Relaxed structures: MgSe

In MgSe, a fraction x of the Se atoms was replaced by S. Every composition used one cell of 12 atoms with 6 of these sites, and the atoms and the lattice relaxed.

MgSe (P63/mmc), relaxed in r2SCAN+D4 (our DFT code):
{"group": "P6_3/mmc", "cell": {"a": 3.831, "c": 6.392}, "sites": [["Mg", "2a", 0, 0, 0], ["Se", "2c", "1/3", "2/3", 0.25]]}

MgSe (P63/mmc), relaxed in WC (SIESTA):
{"group": "P6_3/mmc", "cell": {"a": 3.866, "c": 6.461}, "sites": [["Mg", "2a", 0, 0, 0], ["Se", "2c", "1/3", "2/3", 0.25]]}

Mg6Se5S (P-62m), relaxed in r2SCAN+D4 (our DFT code):
{"group": "P-62m", "cell": {"a": 6.58, "c": 6.349}, "sites": [["Mg", "6i", 0, 0.6759, 0.2525], ["S", "1b", 0, 0, 0.5], ["Se", "2d", "1/3", "2/3", 0.5], ["Se", "3f", 0, 0.334, 0]]}

Mg3SeS2 (Cmcm), relaxed in r2SCAN (our DFT code):
{"group": "Cmcm", "cell": {"a": 11.151, "b": 6.432, "c": 6.237}, "sites": [["Mg", "4b", 0, 0.5, 0], ["Mg", "8e", 0.1755, 0, 0], ["S", "8g", 0.1667, 0.3335, 0.75], ["Se", "4c", 0, 0.1652, 0.25]]}

Mg3SeS2 (Cmcm), relaxed in PBEsol (our DFT code):
{"group": "Cmcm", "cell": {"a": 11.105, "b": 6.403, "c": 6.218}, "sites": [["Mg", "4b", 0, 0.5, 0], ["Mg", "8e", 0.1759, 0, 0], ["S", "8g", 0.1664, 0.3331, 0.75], ["Se", "4c", 0, 0.1645, 0.25]]}

Mg3SeS2 (Cmcm), relaxed in r2SCAN+D4 (our DFT code):
{"group": "Cmcm", "cell": {"a": 11.107, "b": 6.407, "c": 6.215}, "sites": [["Mg", "4b", 0, 0.5, 0], ["Mg", "8e", 0.1754, 0, 0], ["S", "8g", 0.1666, 0.3334, 0.75], ["Se", "4c", 0, 0.1651, 0.25]]}

Mg3SeS2 (Cmcm), relaxed in WC (SIESTA):
{"group": "Cmcm", "cell": {"a": 11.184, "b": 6.45, "c": 6.281}, "sites": [["Mg", "4b", 0, 0.5, 0], ["Mg", "8e", 0.1766, 0, 0], ["S", "8g", 0.1661, 0.3328, 0.75], ["Se", "4c", 0, 0.1642, 0.25]]}

Mg6SeS5 (P-62m), relaxed in PBEsol (our DFT code):
{"group": "P-62m", "cell": {"a": 6.347, "c": 6.175}, "sites": [["Mg", "6i", 0, 0.6575, 0.2522], ["S", "2c", "1/3", "2/3", 0], ["S", "3g", 0, 0.3326, 0.5], ["Se", "1a", 0, 0, 0]]}

Mg6SeS5 (P-62m), relaxed in r2SCAN+D4 (our DFT code):
{"group": "P-62m", "cell": {"a": 6.35, "c": 6.171}, "sites": [["Mg", "6i", 0, 0.3421, 0.2479], ["S", "2d", "1/3", "2/3", 0.5], ["S", "3f", 0, 0.6669, 0], ["Se", "1b", 0, 0, 0.5]]}

MgS (P63/mmc), relaxed in r2SCAN+D4 (our DFT code):
{"group": "P6_3/mmc", "cell": {"a": 3.631, "c": 6.126}, "sites": [["Mg", "2a", 0, 0, 0], ["S", "2c", "1/3", "2/3", 0.25]]}

MgS (P63/mmc), relaxed in WC (SIESTA):
{"group": "P6_3/mmc", "cell": {"a": 3.653, "c": 6.194}, "sites": [["Mg", "2a", 0, 0, 0], ["S", "2c", "1/3", "2/3", 0.25]]}
